Relaxed structures: Sc3AlN4

Films of Sc3AlN4 with (11-20) faces were cut to different thicknesses. Each has the bulk's composition, and bare surfaces. Indices refer to the conventional cell of the ordered crystal (R-3m). On the cubic axes of the simpler crystal in which Al and Sc aren't told apart, (11-20) is of the type {110}. The in-plane lattice was held at the bulk's, and all atoms relaxed.

The (11-20) surface of Sc3AlN4 (R-3m), 4.7 Å film, relaxed in PBE (Quantum ESPRESSO):
24
Lattice="10.3093 -0.0005 0 -0.9472 5.3298 0 0 0 16.1285" pbc="T T F"
Sc 2.252 1.488 6.512
N 6.123 2.005 6.524
N 3.239 3.324 6.524
Sc 7.11 3.841 6.512
Sc 5.155 0 6.564
N 9.141 0.907 6.59
N 0.221 4.422 6.59
Al -0.474 2.665 6.764
Al 0 0 8.064
N 3.702 0.678 8.064
Sc 7.611 1.285 8.064
N 0.964 1.933 8.064
Sc 4.681 2.665 8.064
N 8.398 3.396 8.064
Sc 1.751 4.044 8.064
N 5.66 4.652 8.064
Al -0.474 2.665 9.364
N 9.141 0.907 9.538
N 0.221 4.422 9.538
Sc 5.155 0 9.565
Sc 2.252 1.488 9.616
N 6.123 2.005 9.604
N 3.239 3.324 9.604
Sc 7.11 3.841 9.616

The (11-20) surface of Sc3AlN4 (R-3m), 6.3 Å film, relaxed in PBE (Quantum ESPRESSO):
32
Lattice="10.3093 -0.0005 0 -0.9472 5.3298 0 0 0 17.6928" pbc="T T F"
Sc 5.155 0 6.548
Sc 2.28 1.363 6.531
Sc 7.082 3.966 6.531
N 9.049 0.895 6.591
N 6.127 2.046 6.564
N 3.235 3.283 6.564
N 0.313 4.434 6.591
Al -0.474 2.665 6.953
Al 0 0 7.677
N 3.722 0.642 7.882
Sc 4.681 2.665 7.922
N 5.64 4.687 7.882
Sc 7.557 1.361 7.955
N 0.938 1.855 7.982
N 8.424 3.474 7.982
Sc 1.805 3.968 7.955
N 8.898 0.809 9.711
Sc 2.279 1.304 9.738
Sc 7.083 4.026 9.738
N 0.465 4.52 9.711
Sc 5.155 0 9.77
N 6.113 2.022 9.811
N 3.249 3.307 9.811
Al -0.474 2.665 10.015
Al 0 0 10.74
N 3.708 0.619 11.129
N 0.786 1.769 11.102
Sc 4.681 2.665 11.145
N 8.576 3.56 11.102
N 5.654 4.711 11.129
Sc 7.556 1.301 11.162
Sc 1.806 4.028 11.162

The (11-20) surface of Sc3AlN4 (R-3m), 7.8 Å film, relaxed in PBE (Quantum ESPRESSO):
40
Lattice="10.3093 -0.0005 0 -0.9472 5.3298 0 0 0 19.2571" pbc="T T F"
Sc 5.155 0 6.51
Sc 2.185 1.379 6.544
N 6.17 2.058 6.507
N 3.192 3.271 6.507
Sc 7.177 3.95 6.544
N 9.129 0.872 6.648
N 0.234 4.457 6.648
Al -0.474 2.665 6.903
N 3.714 0.65 7.911
Sc 4.681 2.665 7.941
N 5.649 4.679 7.911
Al 0 0 8.042
Sc 7.556 1.331 7.981
Sc 1.806 3.998 7.981
N 0.901 1.951 8.109
N 8.461 3.379 8.109
Sc 5.155 0 9.629
N 9.043 0.715 9.629
Sc 2.28 1.339 9.629
N 6.08 1.994 9.629
Al -0.474 2.665 9.629
N 3.282 3.335 9.629
Sc 7.082 3.99 9.629
N 0.319 4.615 9.629
N 0.901 1.951 11.149
N 8.461 3.379 11.149
Al 0 0 11.216
N 3.714 0.65 11.346
Sc 7.556 1.331 11.276
Sc 4.681 2.665 11.316
Sc 1.806 3.998 11.276
N 5.649 4.679 11.346
Al -0.474 2.665 12.354
N 9.129 0.872 12.609
N 0.234 4.457 12.609
Sc 5.155 0 12.747
Sc 2.185 1.379 12.713
Sc 7.177 3.95 12.713
N 6.17 2.058 12.75
N 3.192 3.271 12.75
